Relaxed structures: KTlTeCl6

Hydrostatic pressure was applied to KTlTeCl6. The atoms and the lattice relaxed at each pressure.

KTlTeCl6 (P42/mmc), at 1.5 GPa, relaxed in LDA (VASP):
{"group": "P4_2/mmc", "cell": {"a": 6.792, "c": 9.603}, "sites": [["Cl", "4i", 0, 0.5, 0.2607], ["Cl", "8q", 0.2389, 0.26, 0.5], ["K", "2e", 0, 0, 0.25], ["Te", "2c", 0, 0.5, 0], ["Tl", "2f", 0.5, 0.5, 0.25]]}

KTlTeCl6 (P42/mmc), at 3 GPa, relaxed in LDA (VASP):
{"group": "P4_2/mmc", "cell": {"a": 6.707, "c": 9.481}, "sites": [["Cl", "4i", 0, 0.5, 0.2627], ["Cl", "8q", 0.2365, 0.2616, 0.5], ["K", "2e", 0, 0, 0.25], ["Te", "2c", 0, 0.5, 0], ["Tl", "2f", 0.5, 0.5, 0.25]]}

KTlTeCl6 (P42/mmc), at 4.5 GPa, relaxed in LDA (VASP):
{"group": "P4_2/mmc", "cell": {"a": 6.637, "c": 9.382}, "sites": [["Cl", "4i", 0, 0.5, 0.2643], ["Cl", "8q", 0.2347, 0.2628, 0.5], ["K", "2e", 0, 0, 0.25], ["Te", "2c", 0, 0.5, 0], ["Tl", "2f", 0.5, 0.5, 0.25]]}
